Relaxed structures: C12H6N2O2S

Hydrostatic pressure was applied to C12H6N2O2S. The atoms and the lattice relaxed at each pressure.

C12H6N2O2S (P21/c), relaxed in HSE06+D3 (VASP):
{"group": "P2_1/c", "cell": {"a": 4.544, "b": 20.82, "c": 11.544, "beta": 111.32}, "sites": [["C", "4e", 0.0155, 0.1533, 0.2177], ["C", "4e", 0.0415, 0.2404, 0.0384], ["C", "4e", 0.1052, 0.5703, 0.686], ["C", "4e", 0.1886, 0.6939, 0.4945], ["C", "4e", 0.2058, 0.6497, 0.4055], ["C", "4e", 0.2189, 0.5683, 0.2272], ["C", "4e", 0.251, 0.2008, 0.2492], ["C", "4e", 0.2627, 0.2437, 0.1606], ["C", "4e", 0.3176, 0.5219, 0.7033], ["C", "4e", 0.4438, 0.5647, 0.3525], ["C", "4e", 0.459, 0.0187, 0.674], ["C", "4e", 0.4993, 0.0651, 0.5984], ["H", "4e", 0.0544, 0.2251, 0.4702], ["H", "4e", 0.0919, 0.0831, 0.897], ["H", "4e", 0.3582, 0.0744, 0.5022], ["H", "4e", 0.36, 0.6899, 0.5882], ["H", "4e", 0.4205, 0.2022, 0.3437], ["H", "4e", 0.4447, 0.2198, 0.6843], ["N", "4e", 0.0018, 0.111, 0.3056], ["N", "4e", 0.4349, 0.6039, 0.4375], ["O", "4e", 0.2276, 0.5273, 0.1379], ["O", "4e", 0.3213, 0.0206, 0.1132], ["S", "4e", 0.1858, 0.6118, 0.8212]]}

C12H6N2O2S (P21/c), relaxed in rVV10 (our DFT code):
{"group": "P2_1/c", "cell": {"a": 4.426, "b": 20.873, "c": 11.3, "beta": 109.61}, "sites": [["C", "4e", 0.027, 0.1541, 0.2171], ["C", "4e", 0.0553, 0.2439, 0.0359], ["C", "4e", 0.0898, 0.5716, 0.6855], ["C", "4e", 0.1765, 0.6964, 0.4981], ["C", "4e", 0.1957, 0.6509, 0.4083], ["C", "4e", 0.2154, 0.5676, 0.2274], ["C", "4e", 0.2648, 0.2024, 0.2491], ["C", "4e", 0.2772, 0.2467, 0.1597], ["C", "4e", 0.3095, 0.5231, 0.7033], ["C", "4e", 0.4401, 0.5645, 0.3539], ["C", "4e", 0.4675, 0.0201, 0.6724], ["C", "4e", 0.4876, 0.5666, 0.9054], ["H", "4e", 0.068, 0.2203, 0.4674], ["H", "4e", 0.1095, 0.0843, 0.8981], ["H", "4e", 0.3483, 0.6928, 0.593], ["H", "4e", 0.3704, 0.0767, 0.4975], ["H", "4e", 0.4344, 0.2036, 0.3448], ["H", "4e", 0.4597, 0.2159, 0.684], ["N", "4e", 0.0112, 0.1108, 0.3064], ["N", "4e", 0.4288, 0.6045, 0.441], ["O", "4e", 0.2262, 0.5258, 0.1355], ["O", "4e", 0.3179, 0.0198, 0.1104], ["S", "4e", 0.1645, 0.614, 0.8241]]}

C12H6N2O2S (P21/c), relaxed in r2SCAN+D3(BJ) (our DFT code):
{"group": "P2_1/c", "cell": {"a": 4.415, "b": 20.951, "c": 11.329, "beta": 109.65}, "sites": [["C", "4e", 0.0267, 0.1533, 0.2162], ["C", "4e", 0.0541, 0.2421, 0.0362], ["C", "4e", 0.0952, 0.5698, 0.6854], ["C", "4e", 0.1776, 0.6952, 0.4972], ["C", "4e", 0.1959, 0.6502, 0.408], ["C", "4e", 0.2143, 0.5679, 0.2285], ["C", "4e", 0.2643, 0.2011, 0.2477], ["C", "4e", 0.2763, 0.2448, 0.1588], ["C", "4e", 0.3134, 0.5216, 0.7027], ["C", "4e", 0.4391, 0.5648, 0.3539], ["C", "4e", 0.4646, 0.0185, 0.6739], ["C", "4e", 0.4901, 0.5645, 0.9031], ["H", "4e", 0.0668, 0.2226, 0.468], ["H", "4e", 0.102, 0.0825, 0.8978], ["H", "4e", 0.35, 0.6917, 0.5911], ["H", "4e", 0.3693, 0.0742, 0.5004], ["H", "4e", 0.4344, 0.2022, 0.3424], ["H", "4e", 0.459, 0.2183, 0.6825], ["N", "4e", 0.0113, 0.1105, 0.3046], ["N", "4e", 0.4279, 0.6043, 0.4401], ["O", "4e", 0.2252, 0.5267, 0.1378], ["O", "4e", 0.3213, 0.0208, 0.1111], ["S", "4e", 0.1702, 0.6115, 0.8225]]}

C12H6N2O2S (P21/c), relaxed in r2SCAN+D4 (our DFT code):
{"group": "P2_1/c", "cell": {"a": 4.411, "b": 21.054, "c": 11.364, "beta": 109.7}, "sites": [["C", "4e", 0.0255, 0.153, 0.2158], ["C", "4e", 0.0513, 0.2412, 0.0361], ["C", "4e", 0.0969, 0.5694, 0.6857], ["C", "4e", 0.1799, 0.6944, 0.4971], ["C", "4e", 0.1974, 0.6496, 0.4079], ["C", "4e", 0.2145, 0.568, 0.2287], ["C", "4e", 0.2625, 0.2006, 0.2471], ["C", "4e", 0.2737, 0.2441, 0.1583], ["C", "4e", 0.3143, 0.5213, 0.7029], ["C", "4e", 0.4395, 0.5647, 0.3538], ["C", "4e", 0.4636, 0.0181, 0.6741], ["C", "4e", 0.492, 0.5639, 0.9028], ["H", "4e", 0.0637, 0.2238, 0.4679], ["H", "4e", 0.1002, 0.0823, 0.8973], ["H", "4e", 0.3525, 0.6908, 0.5907], ["H", "4e", 0.3672, 0.0734, 0.501], ["H", "4e", 0.4327, 0.2019, 0.3416], ["H", "4e", 0.456, 0.2191, 0.6819], ["N", "4e", 0.0109, 0.1104, 0.3041], ["N", "4e", 0.429, 0.6039, 0.4398], ["O", "4e", 0.2249, 0.527, 0.1382], ["O", "4e", 0.3212, 0.0207, 0.1115], ["S", "4e", 0.1731, 0.6108, 0.8224]]}

C12H6N2O2S (P21/c), at 2 GPa, relaxed in HSE06+D3 (VASP):
{"group": "P2_1/c", "cell": {"a": 4.292, "b": 20.38, "c": 10.898, "beta": 108.8}, "sites": [["C", "4e", 0.033, 0.1546, 0.2151], ["C", "4e", 0.0638, 0.246, 0.0298], ["C", "4e", 0.0801, 0.5739, 0.6868], ["C", "4e", 0.1716, 0.6979, 0.5043], ["C", "4e", 0.1905, 0.6514, 0.4122], ["C", "4e", 0.2134, 0.5668, 0.2268], ["C", "4e", 0.2771, 0.2032, 0.2471], ["C", "4e", 0.2903, 0.2482, 0.1557], ["C", "4e", 0.3037, 0.5248, 0.703], ["C", "4e", 0.4407, 0.5636, 0.3563], ["C", "4e", 0.4705, 0.0218, 0.6701], ["C", "4e", 0.4808, 0.5691, 0.9091], ["H", "4e", 0.0762, 0.2172, 0.46], ["H", "4e", 0.1238, 0.0866, 0.8979], ["H", "4e", 0.3473, 0.6943, 0.6007], ["H", "4e", 0.3746, 0.0795, 0.4919], ["H", "4e", 0.4512, 0.2037, 0.3443], ["H", "4e", 0.4781, 0.2142, 0.6796], ["N", "4e", 0.015, 0.1107, 0.3063], ["N", "4e", 0.4265, 0.6043, 0.4446], ["O", "4e", 0.2265, 0.5244, 0.1339], ["O", "4e", 0.3158, 0.0185, 0.1086], ["S", "4e", 0.1544, 0.6162, 0.8275]]}

C12H6N2O2S (P21/c), at 2 GPa, relaxed in r2SCAN+D3(BJ) (our DFT code):
{"group": "P2_1/c", "cell": {"a": 4.214, "b": 20.488, "c": 10.787, "beta": 107.84}, "sites": [["C", "4e", 0.0454, 0.1546, 0.2131], ["C", "4e", 0.0748, 0.5729, 0.6859], ["C", "4e", 0.0761, 0.2468, 0.0271], ["C", "4e", 0.16, 0.6983, 0.5074], ["C", "4e", 0.1798, 0.6516, 0.4149], ["C", "4e", 0.2071, 0.567, 0.2285], ["C", "4e", 0.2907, 0.2034, 0.2451], ["C", "4e", 0.3032, 0.524, 0.7023], ["C", "4e", 0.3037, 0.2488, 0.1533], ["C", "4e", 0.4339, 0.5639, 0.3579], ["C", "4e", 0.4723, 0.0208, 0.6703], ["C", "4e", 0.4757, 0.5677, 0.9104], ["H", "4e", 0.0879, 0.216, 0.4574], ["H", "4e", 0.1294, 0.0858, 0.8988], ["H", "4e", 0.3363, 0.6948, 0.604], ["H", "4e", 0.3792, 0.0782, 0.4905], ["H", "4e", 0.4659, 0.2038, 0.3423], ["H", "4e", 0.4919, 0.2134, 0.6772], ["N", "4e", 0.0256, 0.1106, 0.3049], ["N", "4e", 0.418, 0.6045, 0.4473], ["O", "4e", 0.2217, 0.5247, 0.1343], ["O", "4e", 0.3181, 0.019, 0.1065], ["S", "4e", 0.1452, 0.6151, 0.8287]]}

C12H6N2O2S (P21/c), at 2 GPa, relaxed in r2SCAN+D4 (our DFT code):
{"group": "P2_1/c", "cell": {"a": 4.22, "b": 20.478, "c": 10.804, "beta": 107.91}, "sites": [["C", "4e", 0.0447, 0.1544, 0.2131], ["C", "4e", 0.0754, 0.5727, 0.6862], ["C", "4e", 0.0758, 0.2464, 0.0271], ["C", "4e", 0.1606, 0.6981, 0.5072], ["C", "4e", 0.1805, 0.6514, 0.4148], ["C", "4e", 0.2071, 0.5669, 0.2284], ["C", "4e", 0.2903, 0.2031, 0.2449], ["C", "4e", 0.3033, 0.2485, 0.1531], ["C", "4e", 0.3035, 0.5239, 0.7025], ["C", "4e", 0.4341, 0.5638, 0.3578], ["C", "4e", 0.472, 0.0207, 0.6704], ["C", "4e", 0.4762, 0.5676, 0.9102], ["H", "4e", 0.0881, 0.2165, 0.4573], ["H", "4e", 0.1287, 0.0856, 0.8984], ["H", "4e", 0.3368, 0.6945, 0.6037], ["H", "4e", 0.3786, 0.0781, 0.4909], ["H", "4e", 0.4653, 0.2036, 0.3421], ["H", "4e", 0.4918, 0.2138, 0.6771], ["N", "4e", 0.0256, 0.1105, 0.3049], ["N", "4e", 0.4185, 0.6044, 0.4472], ["O", "4e", 0.2217, 0.5247, 0.1344], ["O", "4e", 0.3179, 0.019, 0.1068], ["S", "4e", 0.1458, 0.6149, 0.8285]]}

C12H6N2O2S (P21/c), at 4 GPa, relaxed in HSE06+D3 (VASP):
{"group": "P2_1/c", "cell": {"a": 4.157, "b": 20.161, "c": 10.6, "beta": 107.68}, "sites": [["C", "4e", 0.0481, 0.1548, 0.2151], ["C", "4e", 0.0661, 0.5757, 0.6864], ["C", "4e", 0.0833, 0.2483, 0.0278], ["C", "4e", 0.1555, 0.6995, 0.5077], ["C", "4e", 0.1771, 0.652, 0.4143], ["C", "4e", 0.2084, 0.5658, 0.226], ["C", "4e", 0.2966, 0.5263, 0.7026], ["C", "4e", 0.2975, 0.2039, 0.2484], ["C", "4e", 0.3129, 0.2499, 0.1558], ["C", "4e", 0.4363, 0.5629, 0.3578], ["C", "4e", 0.469, 0.5712, 0.9128], ["C", "4e", 0.4765, 0.0234, 0.6681], ["H", "4e", 0.0958, 0.2136, 0.4577], ["H", "4e", 0.1419, 0.0884, 0.8994], ["H", "4e", 0.3335, 0.6961, 0.6057], ["H", "4e", 0.3835, 0.0821, 0.4868], ["H", "4e", 0.4747, 0.2039, 0.347], ["H", "4e", 0.4951, 0.712, 0.8197], ["N", "4e", 0.0251, 0.1103, 0.3079], ["N", "4e", 0.4175, 0.6043, 0.4475], ["O", "4e", 0.224, 0.5227, 0.1315], ["O", "4e", 0.3144, 0.0174, 0.1062], ["S", "4e", 0.1352, 0.6182, 0.8299]]}

C12H6N2O2S (P21/c), at 4 GPa, relaxed in rVV10 (our DFT code):
{"group": "P2_1/c", "cell": {"a": 4.111, "b": 20.348, "c": 10.525, "beta": 106.67}, "sites": [["C", "4e", 0.0553, 0.1552, 0.2134], ["C", "4e", 0.0599, 0.576, 0.6857], ["C", "4e", 0.0887, 0.2499, 0.0246], ["C", "4e", 0.1493, 0.7003, 0.5114], ["C", "4e", 0.1708, 0.6524, 0.4173], ["C", "4e", 0.2054, 0.5657, 0.2274], ["C", "4e", 0.2939, 0.5266, 0.7022], ["C", "4e", 0.3055, 0.2046, 0.2465], ["C", "4e", 0.3191, 0.2487, 0.6533], ["C", "4e", 0.432, 0.5628, 0.3594], ["C", "4e", 0.4636, 0.571, 0.915], ["C", "4e", 0.481, 0.0234, 0.6677], ["H", "4e", 0.099, 0.2114, 0.4547], ["H", "4e", 0.1495, 0.0889, 0.9], ["H", "4e", 0.3273, 0.6968, 0.61], ["H", "4e", 0.3876, 0.0824, 0.4845], ["H", "4e", 0.4836, 0.2046, 0.3455], ["H", "4e", 0.4896, 0.7102, 0.822], ["N", "4e", 0.0316, 0.1104, 0.3073], ["N", "4e", 0.4127, 0.6045, 0.4507], ["O", "4e", 0.2218, 0.5225, 0.1308], ["O", "4e", 0.3136, 0.0171, 0.1035], ["S", "4e", 0.1261, 0.619, 0.8319]]}

C12H6N2O2S (P21/c), at 4 GPa, relaxed in r2SCAN+D3(BJ) (our DFT code):
{"group": "P2_1/c", "cell": {"a": 4.092, "b": 20.271, "c": 10.515, "beta": 106.85}, "sites": [["C", "4e", 0.0588, 0.1549, 0.2133], ["C", "4e", 0.0618, 0.5746, 0.6852], ["C", "4e", 0.0928, 0.2493, 0.0253], ["C", "4e", 0.1459, 0.7, 0.5106], ["C", "4e", 0.1673, 0.6522, 0.4169], ["C", "4e", 0.2021, 0.566, 0.2277], ["C", "4e", 0.2964, 0.5254, 0.7016], ["C", "4e", 0.3098, 0.2041, 0.2462], ["C", "4e", 0.3235, 0.2494, 0.6535], ["C", "4e", 0.4296, 0.5632, 0.3595], ["C", "4e", 0.4639, 0.5695, 0.9135], ["C", "4e", 0.4788, 0.0222, 0.6686], ["H", "4e", 0.104, 0.2122, 0.4558], ["H", "4e", 0.1466, 0.0876, 0.9005], ["H", "4e", 0.3246, 0.6966, 0.6086], ["H", "4e", 0.3882, 0.0807, 0.4862], ["H", "4e", 0.4846, 0.7112, 0.8219], ["H", "4e", 0.4881, 0.2039, 0.3448], ["N", "4e", 0.0354, 0.1103, 0.3065], ["N", "4e", 0.4097, 0.6046, 0.4502], ["O", "4e", 0.2199, 0.5232, 0.1322], ["O", "4e", 0.3167, 0.0179, 0.1039], ["S", "4e", 0.1275, 0.6171, 0.8304]]}

C12H6N2O2S (P21/c), at 4 GPa, relaxed in r2SCAN+D4 (our DFT code):
{"group": "P2_1/c", "cell": {"a": 4.103, "b": 20.235, "c": 10.528, "beta": 106.91}, "sites": [["C", "4e", 0.0591, 0.1547, 0.2133], ["C", "4e", 0.0616, 0.5744, 0.6854], ["C", "4e", 0.0947, 0.2489, 0.0256], ["C", "4e", 0.1448, 0.6998, 0.5102], ["C", "4e", 0.1668, 0.6521, 0.4167], ["C", "4e", 0.2025, 0.566, 0.2277], ["C", "4e", 0.2962, 0.5252, 0.7018], ["C", "4e", 0.3104, 0.2038, 0.2463], ["C", "4e", 0.3251, 0.2498, 0.6535], ["C", "4e", 0.4297, 0.5632, 0.3593], ["C", "4e", 0.4632, 0.5695, 0.9134], ["C", "4e", 0.4794, 0.0221, 0.6687], ["H", "4e", 0.1071, 0.2127, 0.4558], ["H", "4e", 0.1466, 0.0873, 0.9001], ["H", "4e", 0.3232, 0.6965, 0.6082], ["H", "4e", 0.389, 0.0807, 0.4865], ["H", "4e", 0.482, 0.7117, 0.822], ["H", "4e", 0.4887, 0.2035, 0.3447], ["N", "4e", 0.0352, 0.1101, 0.3064], ["N", "4e", 0.4091, 0.6045, 0.45], ["O", "4e", 0.2206, 0.5232, 0.1323], ["O", "4e", 0.3166, 0.018, 0.1042], ["S", "4e", 0.1266, 0.6169, 0.8303]]}

C12H6N2O2S (P21/c), at 6 GPa, relaxed in HSE06+D3 (VASP):
{"group": "P2_1/c", "cell": {"a": 4.054, "b": 20.07, "c": 10.38, "beta": 106.75}, "sites": [["C", "4e", 0.0552, 0.5768, 0.6855], ["C", "4e", 0.0567, 0.155, 0.2155], ["C", "4e", 0.0947, 0.2499, 0.0265], ["C", "4e", 0.1459, 0.7005, 0.51], ["C", "4e", 0.1687, 0.6523, 0.4156], ["C", "4e", 0.2054, 0.5651, 0.2253], ["C", "4e", 0.2905, 0.5272, 0.7019], ["C", "4e", 0.3105, 0.2042, 0.2494], ["C", "4e", 0.3263, 0.249, 0.6561], ["C", "4e", 0.4339, 0.5624, 0.3589], ["C", "4e", 0.4598, 0.5726, 0.9147], ["C", "4e", 0.4825, 0.0244, 0.6671], ["H", "4e", 0.1071, 0.2111, 0.4565], ["H", "4e", 0.1559, 0.0895, 0.901], ["H", "4e", 0.3254, 0.6974, 0.6092], ["H", "4e", 0.3901, 0.0841, 0.4841], ["H", "4e", 0.479, 0.7107, 0.819], ["H", "4e", 0.4899, 0.2037, 0.349], ["N", "4e", 0.0308, 0.1099, 0.3092], ["N", "4e", 0.4124, 0.6044, 0.4494], ["O", "4e", 0.2242, 0.5215, 0.13], ["O", "4e", 0.3126, 0.0168, 0.1042], ["S", "4e", 0.1219, 0.6197, 0.8309]]}

C12H6N2O2S (P21/c), at 6 GPa, relaxed in r2SCAN+D4 (our DFT code):
{"group": "P2_1/c", "cell": {"a": 4.003, "b": 20.126, "c": 10.33, "beta": 106.11}, "sites": [["C", "4e", 0.0513, 0.5758, 0.6843], ["C", "4e", 0.0689, 0.1548, 0.2144], ["C", "4e", 0.1066, 0.2493, 0.5258], ["C", "4e", 0.1341, 0.7009, 0.5115], ["C", "4e", 0.1573, 0.6524, 0.4173], ["C", "4e", 0.1993, 0.5652, 0.2267], ["C", "4e", 0.2906, 0.5263, 0.701], ["C", "4e", 0.3242, 0.2042, 0.2484], ["C", "4e", 0.3392, 0.2486, 0.6553], ["C", "4e", 0.4266, 0.5626, 0.3601], ["C", "4e", 0.4537, 0.5709, 0.9154], ["C", "4e", 0.485, 0.0232, 0.6676], ["H", "4e", 0.1177, 0.2098, 0.4565], ["H", "4e", 0.1599, 0.0887, 0.9021], ["H", "4e", 0.3143, 0.6978, 0.6106], ["H", "4e", 0.3961, 0.0826, 0.4836], ["H", "4e", 0.4658, 0.7101, 0.8196], ["H", "4e", 0.4952, 0.7034, 0.1521], ["N", "4e", 0.0417, 0.1098, 0.3083], ["N", "4e", 0.4029, 0.6045, 0.4515], ["O", "4e", 0.2195, 0.5219, 0.1305], ["O", "4e", 0.3153, 0.0173, 0.1023], ["S", "4e", 0.1132, 0.6185, 0.8311]]}
